Crystal record: CaPdSe2O6 (C2/c)

This crystal was built from BaPdSe2O6 (C2/c) by replacing Ba by Ca.

How was it computed?
VASP relaxed the cell in HSE06, with PBE PAW potentials (O, Ca_sv, Se, Pd), a 520 eV cutoff, Gaussian smearing of 0.02 eV, 25% exact exchange screened at 0.2 1/Å, and energies, forces and stresses corrected to twice the k-points along each axis by r2SCAN's change. A copy was also relaxed with r2SCAN (VASP).

Computing times, on virtual CPUs of a shared Intel Xeon server
Method | k-points | One run
HSE06 (VASP) | 3×3×1 | 5.3 min on 12 CPUs
r2SCAN (VASP) | 5×5×2 | 6.1 min on 2 CPUs
DD-RSH-CAM (VASP) | 3×3×1 | 6.7 min on 8 CPUs
One run is the wall time to compute the 20-atom cell from scratch, at fixed geometry with those k-points, plus any analysis of its bands, orbitals and charges, which differs between methods. One run of DD-RSH-CAM (VASP) leaves out the run for its permittivity. Semilocal runs correct the energies, forces and stresses of HSE06 (VASP) for a coarse k-mesh, and a single run's time leaves them out.

The HSE06 k-mesh is coarse, which can put its gap about 0.05 eV off.

Where are the atoms?
The crystal is monoclinic (C2/c). Its primitive cell in extended XYZ format, in Å:
20
Lattice="3.9977 -2.5886 -0.0186 3.9977 2.5886 -0.0186 -0.5016 0 14.4907" pbc="T T T"
O 4.005 -1.492 8.898
O 3.489 1.492 5.556
O 3.238 -1.492 12.801
O 4.256 1.492 1.652
O 4.043 -1.07 5.93
O 3.451 1.07 8.523
O 3.702 -1.07 1.278
O 3.792 1.07 13.175
O 5.516 -0.38 2.987
O 1.978 0.38 11.467
O 2.229 -0.38 4.221
O 5.265 0.38 10.232
Se 5.072 -0.01 1.433
Se 2.422 0.01 13.021
Se 2.673 -0.01 5.775
Se 4.821 0.01 8.678
Pd 0 0 0
Pd -0.251 0 7.245
Ca 3.872 -2.251 3.604
Ca 3.621 2.251 10.849

What is known of its stability?
At 0 K, the machine-learned potential SevenNet-l3i5 finds no imaginary vibration in a supercell of 80 atoms.

What does the calculation predict?
Band gap (eV): HSE06 gives 3.26, r2SCAN gives 1.78
Formation energy (eV/atom): HSE06 gives −1.327, r2SCAN gives −1.397
Volume per atom (Å³): HSE06 gives 14.99, r2SCAN gives 14.75

In HSE06 the gap is indirect; the valence edge is mainly Pd d and O p. The hybrid DD-RSH-CAM in the program VASP disagrees on the band gap, giving 5.13 eV. mBJ in the program VASP has no result, as it failed a test of convergence. LMBJ in the program VASP has no result, as it failed a test of convergence.